Crystal record: VTa2NbC4 (Pmmm)

The starting structure is that of TaC (Fm-3m), with 1/4 of the Ta replaced by V and 1/4 of the Ta replaced by Nb in one ordered arrangement.

PBEsol: plane-wave DFT (our DFT code), gave the structure
HSE06: hybrid DFT (our DFT code), at the PBEsol geometry
PET-OMAD-S: machine-learned potential, relaxed for itself
r2SCAN: meta-GGA DFT (our DFT code), relaxed for itself

Computing times, on virtual CPUs of a shared AMD EPYC server
Method | k-points | One run
PBEsol (our DFT code) | 13×9×7 | 36 s on 1 CPU
r2SCAN (our DFT code) | 13×9×7 | 58 s on 1 CPU
HSE06 (our DFT code) | 11×7×6 | 49 s on 4 CPUs
HISS (our DFT code) | 11×7×6 | 63 s on 4 CPUs
PET-OMAD-S | n/a | under 1 s on 1 CPU
PBEsol+DMFT (w2dynamics) | 12×8×6 | not given
One run is the wall time to compute the 8-atom cell from scratch, at fixed geometry with those k-points, plus any analysis of its bands, orbitals and charges, which differs between methods. DMFT's k-points and times are for primitive cells, which can have fewer atoms, and one run covers its bands and all the iterations of its loop.

The formation energy's elemental references include diamond-cubic C. HSE06 tends to make a metal's bands too wide and its moments too large, so a GGA is often nearer to measurement. The density of states is a broadened average over interpolated bands, and can be 20% or more from the value at the Fermi level itself.

The crystal is orthorhombic (Pmmm). Its primitive cell in POSCAR format:
VTa2NbC4
1.0
3.0968 0 0
0 4.3854 0
0 0 6.1791
C V Nb Ta
4 1 1 2
Direct
0 0.5 0.5
0 0.5 0
0.5 0 0.2606
0.5 0 0.7394
0 0 0.5
0 0 0
0.5 0.5 0.7453
0.5 0.5 0.2547

Property | Method and value
Formation energy (eV/atom) | PBEsol gives −0.603, PET-OMAD-S gives −0.604, r2SCAN gives −0.665
Volume per atom (Å³) | PBEsol gives 10.49, PET-OMAD-S gives 10.48, r2SCAN gives 10.68
Bulk modulus (GPa) | PBEsol gives 329, PET-OMAD-S gives 294
Density of states at E_F (states/eV per atom) | PBEsol gives 0.41, HSE06 gives 0.32, r2SCAN gives 0.40
Shear modulus (GPa) | PBEsol gives 215, PET-OMAD-S gives 160
Debye temperature from elasticity (K) | PBEsol gives 667, PET-OMAD-S gives 577

It has no band gap in PBEsol, and the states at the Fermi level are mainly V d and Ta d. It has none in HSE06 or HISS either. Dynamical mean-field theory (PBEsol+DMFT in w2dynamics; U = 3 eV and J = 0.48 eV on Nb d; U = 4.9 eV and J = 0.64 eV on V d) describes the paramagnet at 600 K. Such results depend on U and J. The paramagnet is a Fermi liquid. It has a mass enhancement of 1.2 and no large unscreened d moment.

At 0 K, PBEsol finds an imaginary vibration in a supercell of 192 atoms, which may only come from too few k-points, though PBEsol in the program GPAW finds no imaginary vibration at the zone centre.